Relaxed structures from a DFT study of Ir on C's site in C (Fd-3m)

They can include metastable forms and reference structures, such as a clean host or a free molecule. Learned potentials proposed many of the starting structures, and made any amorphous part.

A periodic cell (C279Ir, charge -1), relaxed in r2SCAN:
280
Lattice="0 -7.1195 10.6792 -7.1195 -10.6792 0 10.6792 0 -7.1195" pbc="T T T"
C 9.303 -1.361 -6.699
C 4.889 -7.547 -5.791
C 6.675 -5.781 -5.786
C 8.452 -4.009 -5.784
C 8.44 -0.441 -5.791
C 2.969 -9.196 -5.701
C 2.183 -10.21 -4.871
C 3.979 -8.41 -4.872
C 5.783 -6.67 -4.897
C 7.564 -4.896 -4.894
C 5.784 -3.116 -4.895
C 9.344 -3.122 -4.894
C 7.562 -1.335 -4.897
C 3.115 -11.127 -3.994
C 1.305 -9.34 -3.979
C 4.897 -9.342 -3.997
C 6.672 -7.564 -4.006
C 3.11 -7.533 -3.981
C 4.893 -5.779 -4.004
C 6.674 -4.004 -4.005
C 4.895 -2.226 -4.005
C 8.455 -2.225 -4.006
C 6.673 -0.445 -4.004
C 2.223 -12.014 -3.11
C 0.43 -10.231 -3.101
C 4.006 -10.233 -3.113
C 5.782 -8.452 -3.111
C 2.218 -8.447 -3.106
C 0.446 -6.671 -3.114
C 4 -6.659 -3.104
C 7.562 -6.675 -3.116
C 2.225 -4.892 -3.112
C 5.784 -4.893 -3.116
C 4.006 -3.114 -3.114
C 7.565 -3.115 -3.117
C 5.786 -1.336 -3.116
C 3.115 -12.91 -2.218
C -2.219 -11.125 -2.227
C 1.33 -11.124 -2.22
C 4.897 -11.122 -2.221
C -0.452 -9.343 -2.217
C 3.112 -9.342 -2.224
C 1.333 -7.56 -2.219
C 4.891 -7.558 -2.225
C -0.442 -5.783 -2.224
C 3.116 -5.777 -2.218
C 6.672 -5.784 -2.227
C 1.339 -4.007 -2.225
C 4.895 -4.004 -2.224
C 8.454 -4.005 -2.227
C 3.116 -2.225 -2.223
C 6.676 -2.226 -2.227
C 2.222 -13.793 -1.334
C 0.444 -12.014 -1.334
C 4.006 -12.009 -1.338
C -1.336 -10.233 -1.331
C 2.222 -10.232 -1.334
C 5.786 -10.232 -1.334
C 0.443 -8.451 -1.331
C 4.003 -8.453 -1.336
C 7.561 -8.454 -1.337
C -3.104 -8.447 -1.339
C -1.33 -6.671 -1.334
C 2.225 -6.671 -1.331
C 5.778 -6.675 -1.34
C 0.448 -4.895 -1.334
C 4.005 -4.895 -1.332
C 7.564 -4.895 -1.339
C 2.228 -3.12 -1.332
C 5.789 -3.116 -1.336
C 4.012 -1.335 -1.335
C 4.894 -12.893 -0.456
C 6.664 -7.563 -0.457
C 8.45 -5.785 -0.453
C 3.113 -14.681 -0.45
C 1.332 -12.904 -0.444
C -3.993 -11.127 -0.442
C -0.445 -11.124 -0.443
C 3.112 -11.122 -0.447
C -2.224 -9.342 -0.442
C 1.334 -9.342 -0.444
C 4.892 -9.344 -0.447
C -0.444 -7.561 -0.442
C 3.114 -7.563 -0.445
C -3.979 -7.532 -0.449
C -2.216 -5.775 -0.445
C 1.337 -5.784 -0.442
C 4.897 -5.787 -0.446
C -0.442 -4.004 -0.444
C 3.125 -4.011 -0.441
C 6.677 -4.008 -0.446
C 1.341 -2.234 -0.441
C 4.905 -2.232 -0.443
C 0.445 -13.794 0.444
C 4.006 -13.772 0.423
C -1.33 -12.015 0.446
C 2.222 -12.009 0.442
C 5.785 -12.009 0.44
C -3.11 -10.234 0.449
C 0.445 -10.232 0.445
C 4.002 -10.233 0.442
C -1.333 -8.451 0.447
C 2.225 -8.453 0.445
C 5.78 -8.456 0.439
C -4.869 -8.409 0.42
C -3.1 -6.658 0.442
C 0.447 -6.673 0.448
C 4.006 -6.676 0.445
C 7.548 -6.681 0.423
C -1.33 -4.892 0.445
C 2.229 -4.898 0.448
C 5.794 -4.907 0.445
C 9.342 -4.892 0.438
C 0.45 -3.119 0.448
C 4.046 -3.153 0.451
C 2.3 -1.409 0.463
Ir -6.533 -10.373 0.588
C 1.332 -14.683 1.332
C -3.942 -12.964 1.335
C -0.443 -12.905 1.336
C 3.112 -12.896 1.327
C -2.215 -11.126 1.339
C 1.333 -11.121 1.333
C 4.892 -11.122 1.331
C -3.995 -9.344 1.339
C -0.443 -9.341 1.337
C 3.114 -9.343 1.334
C 6.668 -9.347 1.33
C -2.219 -7.558 1.337
C 1.337 -7.564 1.337
C 4.894 -7.566 1.333
C 8.419 -7.563 1.296
C -0.442 -5.784 1.338
C 3.119 -5.788 1.337
C 6.676 -5.792 1.327
C 10.23 -5.781 1.318
C 1.341 -4.014 1.341
C 4.917 -4.026 1.334
C -0.443 -2.237 1.34
C -5.474 -11.437 1.648
C 4.012 -15.525 2.176
C -1.328 -13.8 2.226
C 2.221 -13.785 2.22
C -3.087 -12.024 2.237
C 0.445 -12.01 2.224
C 4.002 -12.01 2.22
C -1.33 -10.232 2.227
C 2.224 -10.232 2.223
C 5.78 -10.237 2.221
C -3.109 -8.451 2.225
C 0.447 -8.452 2.226
C 4.005 -8.456 2.224
C 7.552 -8.459 2.214
C -1.332 -6.673 2.226
C 2.228 -6.676 2.227
C 5.785 -6.678 2.222
C 9.297 -6.681 2.176
C 0.448 -4.899 2.229
C 4.014 -4.905 2.228
C 7.559 -4.896 2.221
C 2.238 -3.142 2.238
C -6.657 -12.089 2.3
C -4.822 -10.249 2.299
C 1.32 -16.46 3.108
C -0.446 -14.682 3.113
C 3.108 -14.667 3.108
C -2.212 -12.908 3.12
C 1.329 -12.896 3.112
C 4.891 -12.899 3.11
C -0.443 -11.122 3.117
C 3.113 -11.122 3.112
C 6.667 -11.131 3.113
C 8.426 -9.371 3.111
C -2.216 -9.343 3.122
C 1.336 -9.343 3.115
C 4.893 -9.346 3.113
C -0.442 -7.563 3.117
C 3.117 -7.566 3.115
C 6.67 -7.568 3.11
C -2.226 -5.787 3.116
C 1.339 -5.788 3.119
C 4.898 -5.79 3.115
C -0.444 -4.015 3.123
C 3.123 -4.019 3.122
C -5.787 -12.966 3.176
C -3.944 -11.12 3.174
C -1.334 -15.574 4.003
C 2.176 -15.526 4.009
C -3.108 -13.797 4.008
C 0.426 -13.774 4.005
C 3.999 -13.784 3.999
C -4.882 -12.024 4.031
C -1.332 -12.01 4.012
C 2.223 -12.01 4.002
C 5.78 -12.015 4.002
C -3.077 -10.234 4.043
C 0.447 -10.232 4.005
C 4.004 -10.234 4.003
C 7.55 -10.249 4.001
C -1.33 -8.453 4.006
C 2.227 -8.455 4.005
C 5.783 -8.457 4.003
C 0.448 -6.676 4.007
C 4.009 -6.679 4.005
C 7.557 -6.673 3.999
C -1.336 -4.9 4.005
C 2.231 -4.905 4.013
C 0.448 -3.156 4.045
C -0.447 -16.462 4.892
C -2.221 -14.684 4.895
C 1.298 -14.646 4.888
C -3.997 -12.909 4.906
C -0.451 -12.894 4.894
C 3.11 -12.897 4.894
C -2.206 -11.119 4.914
C 1.335 -11.122 4.894
C 4.893 -11.124 4.893
C -4 -9.343 4.899
C -0.441 -9.344 4.897
C 3.116 -9.345 4.894
C 6.671 -9.348 4.893
C -2.226 -7.565 4.893
C 1.338 -7.566 4.895
C 4.897 -7.567 4.894
C -0.445 -5.788 4.896
C 3.119 -5.79 4.897
C 1.336 -4.027 4.916
C -3.109 -15.574 5.782
C 0.433 -15.564 5.787
C -4.89 -13.797 5.789
C -1.336 -13.79 5.786
C 2.215 -13.78 5.787
C -3.107 -12.014 5.793
C 0.444 -12.013 5.784
C 4.003 -12.011 5.784
C -1.324 -10.238 5.793
C 2.226 -10.234 5.783
C 0.448 -8.455 5.783
C 4.007 -8.456 5.783
C -1.336 -6.677 5.781
C 2.229 -6.678 5.785
C 5.788 -6.674 5.781
C 0.448 -4.906 5.794
C -2.216 -16.464 6.668
C -4 -14.684 6.671
C -0.449 -14.679 6.676
C -2.223 -12.904 6.678
C 1.334 -12.896 6.676
C -4.003 -11.122 6.675
C -0.437 -11.129 6.673
C 3.115 -11.122 6.675
C -2.224 -9.345 6.669
C 1.337 -9.347 6.672
C -0.447 -7.567 6.67
C 3.12 -7.566 6.672
C 1.336 -5.79 6.676
C -3.099 -17.352 7.55
C -4.889 -15.567 7.552
C -1.334 -15.571 7.565
C -3.112 -13.793 7.565
C -1.331 -12.016 7.564
C -3.114 -10.234 7.562
C 0.448 -10.249 7.554
C -1.341 -8.46 7.552
C 2.227 -8.455 7.563
C 0.444 -6.676 7.559
C -3.977 -16.461 8.426
C -5.789 -14.645 8.415
C -4.003 -12.897 8.45
C -0.445 -9.37 8.425
C 1.332 -7.563 8.443
C -2.22 -14.68 8.454
C -2.225 -11.127 8.451
C -4.868 -17.329 9.302
C -4.892 -13.779 9.334
C -3.114 -12.012 9.341
C -1.338 -10.244 9.338
C 0.422 -8.481 9.304
C -5.7 -16.315 10.086
C -0.589 -7.649 10.087

A periodic cell (C279Ir, charge +1), relaxed in r2SCAN:
280
Lattice="0 -7.1195 10.6792 -7.1195 -10.6792 0 10.6792 0 -7.1195" pbc="T T T"
Ir 4.004 -10.235 -6.674
C 9.295 -1.385 -6.688
C 4.892 -7.546 -5.786
C 6.676 -5.779 -5.785
C 8.451 -4.009 -5.784
C 8.437 -0.445 -5.786
C 2.945 -9.175 -5.616
C 5.784 -6.667 -4.893
C 7.564 -4.894 -4.892
C 5.781 -3.115 -4.893
C 9.343 -3.121 -4.892
C 7.558 -1.337 -4.893
C 2.175 -10.22 -4.846
C 3.989 -8.404 -4.846
C 3.115 -11.123 -3.987
C 1.296 -9.337 -3.966
C 4.892 -9.344 -3.989
C 6.672 -7.564 -4.005
C 3.106 -7.526 -3.967
C 4.893 -5.776 -4.001
C 6.674 -4.003 -4.004
C 4.893 -2.225 -4.004
C 8.454 -2.224 -4.005
C 6.669 -0.445 -4.002
C 2.222 -12.016 -3.108
C 0.426 -10.233 -3.095
C 4.003 -10.232 -3.105
C 5.783 -8.451 -3.11
C 2.214 -8.444 -3.096
C 0.443 -6.671 -3.112
C 4.001 -6.654 -3.097
C 7.563 -6.675 -3.116
C 2.225 -4.89 -3.111
C 5.784 -4.891 -3.114
C 4.004 -3.114 -3.113
C 7.565 -3.114 -3.115
C 5.785 -1.337 -3.114
C 3.114 -12.907 -2.22
C -2.22 -11.124 -2.227
C 1.33 -11.123 -2.218
C 4.896 -11.124 -2.221
C -0.454 -9.342 -2.214
C 3.109 -9.34 -2.217
C 1.329 -7.558 -2.214
C 4.89 -7.56 -2.221
C -0.444 -5.783 -2.224
C 3.114 -5.774 -2.213
C 6.672 -5.784 -2.227
C 1.335 -4.007 -2.225
C 4.895 -4.002 -2.223
C 8.454 -4.005 -2.227
C 3.115 -2.224 -2.223
C 6.676 -2.225 -2.225
C 2.223 -13.795 -1.335
C 0.444 -12.015 -1.332
C 4.004 -12.01 -1.337
C -1.336 -10.234 -1.33
C 2.221 -10.233 -1.33
C 5.783 -10.233 -1.333
C 0.441 -8.452 -1.328
C 4.001 -8.452 -1.332
C 7.561 -8.455 -1.339
C -3.098 -8.445 -1.342
C -1.33 -6.67 -1.334
C 2.223 -6.67 -1.328
C 5.779 -6.673 -1.338
C 0.447 -4.896 -1.334
C 4.006 -4.891 -1.33
C 7.564 -4.895 -1.338
C 2.228 -3.119 -1.334
C 5.788 -3.116 -1.335
C 4.012 -1.337 -1.335
C 3.115 -14.682 -0.45
C 4.895 -12.895 -0.455
C 6.663 -7.565 -0.456
C -3.968 -7.526 -0.451
C 8.45 -5.786 -0.453
C 1.334 -12.905 -0.444
C -3.987 -11.123 -0.443
C -0.444 -11.124 -0.442
C 3.112 -11.122 -0.444
C -2.219 -9.34 -0.444
C 1.333 -9.342 -0.441
C 4.89 -9.344 -0.446
C -0.444 -7.561 -0.441
C 3.112 -7.563 -0.442
C -2.216 -5.775 -0.446
C 1.335 -5.784 -0.441
C 4.894 -5.785 -0.444
C -0.445 -4.009 -0.446
C 3.119 -4.008 -0.44
C 6.676 -4.006 -0.446
C 1.335 -2.241 -0.442
C 4.902 -2.228 -0.443
C 0.446 -13.796 0.445
C 4.005 -13.776 0.426
C -1.33 -12.016 0.447
C 2.222 -12.012 0.444
C 5.784 -12.009 0.441
C -3.104 -10.234 0.447
C 0.445 -10.233 0.447
C 4.001 -10.233 0.444
C -1.332 -8.452 0.448
C 2.223 -8.454 0.447
C 5.777 -8.456 0.441
C -4.847 -8.405 0.431
C -3.097 -6.656 0.445
C 0.446 -6.674 0.448
C 4.003 -6.676 0.446
C 7.546 -6.678 0.425
C -1.331 -4.893 0.446
C 2.227 -4.898 0.449
C 5.788 -4.9 0.444
C 9.342 -4.895 0.438
C 0.447 -3.125 0.447
C 4.025 -3.133 0.449
C 2.275 -1.383 0.461
C 1.335 -14.686 1.334
C -3.966 -12.942 1.343
C -0.442 -12.906 1.336
C 3.113 -12.898 1.33
C -2.216 -11.127 1.339
C 1.334 -11.122 1.335
C 4.89 -11.123 1.332
C -3.988 -9.344 1.335
C -0.443 -9.342 1.337
C 3.113 -9.344 1.335
C 6.663 -9.35 1.329
C -2.219 -7.56 1.336
C 1.335 -7.564 1.337
C 4.891 -7.566 1.334
C 8.416 -7.573 1.296
C -0.444 -5.785 1.337
C 3.116 -5.788 1.337
C 6.67 -5.789 1.33
C 10.235 -5.787 1.317
C 1.339 -4.012 1.34
C 4.905 -4.016 1.336
C -0.444 -2.242 1.335
C -5.615 -11.293 1.505
C 4.018 -15.526 2.175
C -1.331 -13.798 2.225
C 2.222 -13.788 2.222
C -3.096 -12.023 2.234
C 0.445 -12.012 2.224
C 4.002 -12.011 2.222
C -1.331 -10.233 2.227
C 2.223 -10.233 2.224
C 5.777 -10.238 2.222
C -3.109 -8.452 2.227
C 0.446 -8.454 2.226
C 4.002 -8.456 2.224
C 7.546 -8.465 2.215
C -1.333 -6.674 2.227
C 2.225 -6.677 2.226
C 5.781 -6.678 2.223
C 9.295 -6.69 2.175
C 0.446 -4.899 2.228
C 4.009 -4.902 2.227
C 7.56 -4.896 2.222
C 2.235 -3.133 2.235
C -6.66 -12.063 2.275
C -4.846 -10.248 2.274
C 1.318 -16.467 3.114
C -0.448 -14.683 3.114
C 3.115 -14.667 3.115
C -2.216 -12.909 3.119
C 1.331 -12.898 3.114
C 4.893 -12.898 3.111
C -0.443 -11.123 3.115
C 3.112 -11.122 3.113
C 6.663 -11.133 3.112
C 8.416 -9.383 3.108
C -2.219 -9.344 3.118
C 1.335 -9.344 3.114
C 4.891 -9.346 3.113
C -0.443 -7.564 3.116
C 3.115 -7.566 3.115
C 6.667 -7.569 3.111
C -2.226 -5.785 3.115
C 1.337 -5.788 3.117
C 4.895 -5.789 3.114
C -0.444 -4.012 3.119
C 3.121 -4.016 3.12
C -5.777 -12.942 3.153
C -3.967 -11.13 3.152
C -1.336 -15.575 4.003
C 2.176 -15.525 4.017
C -3.111 -13.797 4.006
C 0.427 -13.777 4.004
C 4.002 -13.783 4.004
C -4.886 -12.022 4.021
C -1.334 -12.011 4.007
C 2.223 -12.01 4.003
C 5.779 -12.015 4.004
C 7.545 -10.253 4.004
C -3.098 -10.234 4.022
C 0.446 -10.233 4.004
C 4.003 -10.234 4.003
C -1.333 -8.453 4.005
C 2.226 -8.456 4.003
C 5.78 -8.458 4.003
C 0.446 -6.676 4.005
C 4.005 -6.678 4.004
C 7.555 -6.676 4.003
C -1.336 -4.898 4.005
C 2.228 -4.902 4.008
C 0.446 -3.134 4.024
C -0.45 -16.462 4.895
C -2.223 -14.685 4.893
C 1.298 -14.647 4.901
C -3.999 -12.908 4.901
C -0.453 -12.897 4.894
C 3.11 -12.895 4.897
C -2.217 -11.124 4.902
C 1.334 -11.122 4.893
C 4.892 -11.123 4.895
C -4.005 -9.344 4.897
C -0.444 -9.345 4.893
C 3.115 -9.345 4.893
C 6.667 -9.348 4.894
C -2.227 -7.565 4.892
C 1.336 -7.566 4.892
C 4.894 -7.567 4.893
C -0.445 -5.787 4.893
C 3.117 -5.788 4.894
C 1.337 -4.016 4.903
C -3.111 -15.575 5.78
C 0.428 -15.565 5.793
C -4.892 -13.795 5.784
C -1.339 -13.792 5.785
C 2.215 -13.776 5.793
C -3.112 -12.015 5.788
C 0.442 -12.013 5.781
C 4.003 -12.009 5.786
C -1.332 -10.237 5.783
C 2.226 -10.234 5.782
C 0.446 -8.457 5.78
C 4.005 -8.457 5.782
C -1.337 -6.676 5.78
C 2.227 -6.678 5.781
C 5.786 -6.676 5.781
C 0.445 -4.9 5.785
C -2.216 -16.463 6.666
C -3.999 -14.682 6.667
C -0.452 -14.678 6.679
C -2.225 -12.904 6.675
C 1.33 -12.895 6.68
C -4.006 -11.123 6.673
C -0.445 -11.132 6.667
C 3.114 -11.121 6.676
C -2.23 -9.349 6.665
C 1.335 -9.348 6.668
C -0.448 -7.568 6.666
C 3.119 -7.566 6.669
C 1.338 -5.786 6.669
C -3.096 -17.353 7.547
C -4.885 -15.567 7.547
C 0.445 -10.252 7.547
C -1.344 -8.464 7.546
C -1.335 -15.571 7.565
C -3.113 -13.792 7.562
C -1.335 -12.018 7.562
C -3.118 -10.236 7.561
C 2.227 -8.457 7.559
C 0.445 -6.677 7.554
C -3.967 -16.458 8.418
C -5.779 -14.647 8.416
C -4.003 -12.896 8.448
C -2.229 -11.131 8.448
C -0.451 -9.382 8.417
C 1.334 -7.564 8.438
C -2.217 -14.678 8.452
C -4.845 -17.34 9.296
C -4.888 -13.777 9.335
C -3.116 -12.014 9.341
C -1.343 -10.251 9.335
C 0.431 -8.503 9.296
C -5.616 -16.295 10.066
C -0.615 -7.735 10.065

A periodic cell (C279Ir, atomic moments summing to 0.7 μB), relaxed in r2SCAN:
280
Lattice="0 -7.1195 10.6792 -7.1195 -10.6792 0 10.6792 0 -7.1195" pbc="T T T"
C 9.307 -1.376 -6.688
C 4.892 -7.547 -5.79
C 6.676 -5.779 -5.786
C 8.452 -4.009 -5.783
C 8.447 -0.445 -5.786
C 2.968 -9.203 -5.642
C 2.187 -10.22 -4.853
C 3.987 -8.411 -4.852
C 5.782 -6.668 -4.896
C 7.563 -4.894 -4.894
C 5.782 -3.114 -4.894
C 9.344 -3.122 -4.892
C 7.562 -1.336 -4.895
C 3.115 -11.13 -3.988
C 1.303 -9.342 -3.972
C 4.892 -9.347 -3.99
C 6.67 -7.565 -4.008
C 3.11 -7.531 -3.973
C 4.893 -5.777 -4.003
C 6.674 -4.003 -4.005
C 4.894 -2.224 -4.004
C 8.455 -2.225 -4.005
C 6.672 -0.445 -4.002
C 2.223 -12.016 -3.108
C 0.429 -10.233 -3.097
C 4.003 -10.235 -3.108
C 5.782 -8.454 -3.112
C 2.217 -8.447 -3.1
C 0.445 -6.672 -3.113
C 4.001 -6.656 -3.099
C 7.561 -6.676 -3.118
C 2.225 -4.891 -3.111
C 5.783 -4.891 -3.115
C 4.003 -3.112 -3.113
C 7.564 -3.114 -3.116
C 5.785 -1.336 -3.114
C 3.114 -12.909 -2.219
C -2.222 -11.123 -2.226
C 1.33 -11.125 -2.218
C 4.896 -11.123 -2.222
C -0.453 -9.343 -2.215
C 3.111 -9.342 -2.22
C 1.332 -7.56 -2.216
C 4.891 -7.561 -2.223
C -0.442 -5.783 -2.224
C 3.115 -5.775 -2.215
C 6.672 -5.783 -2.228
C 1.336 -4.007 -2.224
C 4.894 -4.002 -2.223
C 8.453 -4.005 -2.228
C 3.113 -2.222 -2.222
C 6.675 -2.225 -2.225
C 2.222 -13.794 -1.336
C 0.443 -12.015 -1.332
C 4.004 -12.007 -1.34
C -1.338 -10.233 -1.33
C 2.222 -10.233 -1.332
C 5.785 -10.232 -1.334
C 0.442 -8.452 -1.329
C 4.002 -8.453 -1.333
C 7.561 -8.455 -1.339
C -3.099 -8.444 -1.344
C -1.329 -6.67 -1.335
C 2.224 -6.671 -1.329
C 5.78 -6.674 -1.339
C 0.447 -4.895 -1.333
C 4.006 -4.892 -1.33
C 7.563 -4.895 -1.339
C 2.226 -3.118 -1.331
C 5.787 -3.114 -1.335
C 4.005 -1.333 -1.332
C 3.114 -14.68 -0.452
C 4.894 -12.888 -0.46
C 6.665 -7.564 -0.455
C -3.966 -7.52 -0.452
C 8.451 -5.784 -0.453
C 1.333 -12.904 -0.444
C -3.999 -11.119 -0.44
C -0.446 -11.124 -0.442
C 3.112 -11.121 -0.446
C -2.224 -9.341 -0.444
C 1.333 -9.342 -0.442
C 4.892 -9.343 -0.446
C -0.445 -7.562 -0.442
C 3.113 -7.564 -0.443
C -2.214 -5.773 -0.445
C 1.336 -5.784 -0.441
C 4.895 -5.786 -0.444
C -0.443 -4.007 -0.444
C 3.119 -4.008 -0.44
C 6.676 -4.006 -0.446
C 1.335 -2.24 -0.438
C 4.899 -2.228 -0.443
C 0.446 -13.795 0.445
C 4.006 -13.765 0.416
C -1.333 -12.015 0.447
C 2.222 -12.01 0.443
C 5.785 -12.006 0.439
Ir -6.58 -10.233 0.444
C -3.113 -10.234 0.447
C 0.444 -10.232 0.446
C 4.002 -10.232 0.443
C -1.334 -8.452 0.447
C 2.224 -8.454 0.447
C 5.78 -8.456 0.441
C -4.851 -8.394 0.417
C -3.095 -6.653 0.441
C 0.446 -6.674 0.448
C 4.005 -6.676 0.446
C 7.55 -6.678 0.426
C -1.33 -4.892 0.446
C 2.227 -4.898 0.45
C 5.79 -4.901 0.445
C 9.343 -4.894 0.437
C 0.447 -3.123 0.451
C 4.026 -3.135 0.451
C 2.27 -1.393 0.474
C 1.336 -14.684 1.334
C -3.964 -12.947 1.344
C -0.443 -12.905 1.335
C 3.113 -12.894 1.327
C -2.221 -11.126 1.339
C 1.333 -11.121 1.334
C 4.892 -11.121 1.331
C -4 -9.347 1.331
C -0.445 -9.343 1.336
C 3.114 -9.343 1.334
C 6.667 -9.347 1.331
C -2.222 -7.56 1.335
C 1.335 -7.565 1.336
C 4.894 -7.566 1.334
C 8.424 -7.567 1.302
C -0.444 -5.786 1.337
C 3.117 -5.789 1.337
C 6.674 -5.789 1.331
C 10.235 -5.779 1.317
C 1.339 -4.013 1.342
C 4.907 -4.018 1.336
C -0.443 -2.242 1.342
C -5.618 -11.346 1.558
C 4.021 -15.505 2.155
C -1.329 -13.799 2.225
C 2.223 -13.786 2.221
C -3.097 -12.024 2.235
C 0.444 -12.011 2.224
C 4.002 -12.009 2.221
C -1.334 -10.233 2.226
C 2.224 -10.232 2.223
C 5.78 -10.236 2.222
C -3.116 -8.455 2.224
C 0.445 -8.454 2.225
C 4.004 -8.455 2.224
C 7.552 -8.462 2.217
C -1.334 -6.675 2.226
C 2.226 -6.678 2.226
C 5.785 -6.678 2.223
C 9.307 -6.689 2.183
C 0.446 -4.901 2.229
C 4.011 -4.903 2.227
C 7.565 -4.897 2.223
C 2.234 -3.138 2.241
C -6.658 -12.083 2.294
C -4.85 -10.261 2.284
C 1.328 -16.466 3.114
C -0.444 -14.684 3.114
C 3.115 -14.666 3.108
C -2.215 -12.909 3.119
C 1.332 -12.897 3.112
C 4.893 -12.897 3.109
C -0.444 -11.122 3.114
C 3.113 -11.121 3.112
C 6.665 -11.13 3.113
C 8.423 -9.377 3.113
C -2.222 -9.344 3.117
C 1.335 -9.344 3.114
C 4.893 -9.345 3.113
C -0.444 -7.565 3.115
C 3.116 -7.566 3.114
C 6.672 -7.568 3.112
C -2.227 -5.787 3.115
C 1.337 -5.79 3.117
C 4.898 -5.789 3.114
C -0.445 -4.015 3.122
C 3.121 -4.018 3.121
C -5.784 -12.96 3.17
C -3.965 -11.131 3.157
C -1.333 -15.576 4.003
C 2.188 -15.533 4.017
C -3.11 -13.798 4.006
C 0.431 -13.778 4.004
C 4.002 -13.784 4
C -4.886 -12.027 4.025
C -1.333 -12.011 4.007
C 2.223 -12.01 4.003
C 5.78 -12.014 4.003
C 7.548 -10.251 4.003
C -3.096 -10.237 4.024
C 0.446 -10.233 4.003
C 4.004 -10.234 4.003
C -1.334 -8.454 4.003
C 2.226 -8.456 4.003
C 5.783 -8.457 4.003
C 0.446 -6.678 4.005
C 4.008 -6.679 4.004
C 7.563 -6.676 4.003
C -1.337 -4.9 4.005
C 2.228 -4.905 4.01
C 0.447 -3.145 4.033
C -0.444 -16.464 4.893
C -2.221 -14.686 4.893
C 1.305 -14.652 4.895
C -3.998 -12.909 4.902
C -0.45 -12.897 4.893
C 3.112 -12.897 4.895
C -2.215 -11.123 4.904
C 1.335 -11.122 4.893
C 4.893 -11.122 4.894
C -4.003 -9.344 4.897
C -0.444 -9.344 4.893
C 3.116 -9.345 4.893
C 6.67 -9.347 4.894
C -2.227 -7.565 4.891
C 1.337 -7.566 4.893
C 4.896 -7.567 4.893
C -0.446 -5.788 4.894
C 3.119 -5.79 4.894
C 1.336 -4.021 4.908
C -3.108 -15.575 5.779
C 0.435 -15.567 5.79
C -4.891 -13.795 5.784
C -1.336 -13.792 5.785
C 2.218 -13.779 5.79
C -3.11 -12.014 5.789
C 0.444 -12.014 5.782
C 4.003 -12.009 5.785
C -1.33 -10.236 5.785
C 2.226 -10.234 5.782
C 0.446 -8.456 5.781
C 4.006 -8.456 5.782
C -1.337 -6.677 5.78
C 2.228 -6.677 5.782
C 5.79 -6.675 5.779
C 0.446 -4.903 5.788
C -2.212 -16.464 6.663
C -3.998 -14.681 6.666
C -0.448 -14.68 6.677
C -2.223 -12.904 6.675
C 1.333 -12.897 6.678
C -4.004 -11.121 6.673
C -0.442 -11.131 6.668
C 3.114 -11.121 6.676
C -2.227 -9.346 6.668
C 1.336 -9.347 6.669
C -0.447 -7.566 6.668
C 3.12 -7.565 6.669
C 1.338 -5.786 6.671
C -3.094 -17.35 7.543
C -4.886 -15.562 7.544
C 0.446 -10.249 7.55
C -1.332 -15.571 7.564
C -3.112 -13.791 7.563
C -1.333 -12.017 7.563
C -3.115 -10.234 7.562
C -1.341 -8.461 7.55
C 2.226 -8.454 7.56
C 0.444 -6.674 7.556
C -3.964 -16.457 8.412
C -5.785 -14.629 8.399
C -4.001 -12.893 8.448
C -0.447 -9.376 8.423
C 1.335 -7.561 8.439
C -2.217 -14.678 8.452
C -2.226 -11.128 8.451
C -4.849 -17.327 9.285
C -4.888 -13.772 9.329
C -3.113 -12.011 9.341
C -1.34 -10.247 9.338
C 0.43 -8.497 9.302
C -5.616 -16.24 10.01
C -0.591 -7.706 10.092
